Relaxed structures: Ga2SnBi2

Films of Ga2SnBi2 with (101) faces were cut to different thicknesses. Each has the bulk's composition, and bare surfaces. Indices refer to the conventional cell of the ordered crystal (I4/mmm). The in-plane lattice was held at the bulk's, and all atoms relaxed.

The (101) surface of Ga2SnBi2 (I4/mmm), 3.7 Å film, relaxed in PBEsol:
5
Lattice="3.8137 0 0 -1.9069 8.9841 0 0 0 15.948" pbc="T T F"
Ga 0 2.927 6.598
Bi 0 5.729 7.448
Sn 1.907 8.175 7.974
Bi 1.907 1.636 8.5
Ga 1.907 4.438 9.35

The (101) surface of Ga2SnBi2 (I4/mmm), 3.7 Å film, relaxed in r2SCAN:
5
Lattice="3.854 0 0 -1.927 9.037 0 0 0 15.948" pbc="T T F"
Ga 0 2.975 6.55
Bi 0 5.754 7.528
Sn 1.927 8.223 7.974
Bi 1.927 1.654 8.42
Ga 1.927 4.433 9.398

The (101) surface of Ga2SnBi2 (I4/mmm), 7.5 Å film, relaxed in PBEsol:
10
Lattice="3.8137 0 0 -1.9069 8.9841 0 0 0 19.6749" pbc="T T F"
Ga 0 4.333 6.624
Bi 1.907 2.216 6.716
Bi 0 6.413 8.495
Sn 0 0.437 8.675
Ga 1.907 3.813 9.089
Ga 0 2.742 10.586
Sn 1.907 6.118 11
Bi 1.907 0.142 11.18
Bi 0 4.34 12.959
Ga 1.907 2.222 13.051

The (101) surface of Ga2SnBi2 (I4/mmm), 7.5 Å film, relaxed in r2SCAN:
10
Lattice="3.854 0 0 -1.927 9.037 0 0 0 19.6749" pbc="T T F"
Ga 0 4.392 6.364
Bi 1.927 2.268 6.639
Bi 0 6.29 8.392
Sn 0 0.743 8.783
Ga 1.927 3.826 8.959
Ga 0 2.768 10.716
Sn 1.927 5.851 10.891
Bi 1.927 0.304 11.283
Bi 0 4.326 13.036
Ga 1.927 2.202 13.31

The (101) surface of Ga2SnBi2 (I4/mmm), 11.2 Å film, relaxed in PBEsol:
15
Lattice="3.8137 0 0 -1.9069 8.9841 0 0 0 23.4017" pbc="T T F"
Bi 1.907 2.907 6.585
Ga 0 5.018 6.824
Sn 0 0.9 8.324
Bi 0 6.978 8.854
Ga 1.907 4.611 9.023
Ga 0 3.233 10.118
Bi 1.907 0.935 10.896
Sn 1.907 7.365 11.701
Bi 0 4.811 12.506
Ga 1.907 2.512 13.284
Ga 0 1.134 14.379
Bi 0 7.752 14.548
Sn 1.907 4.846 15.077
Ga 1.907 0.728 16.577
Bi 0 2.839 16.817
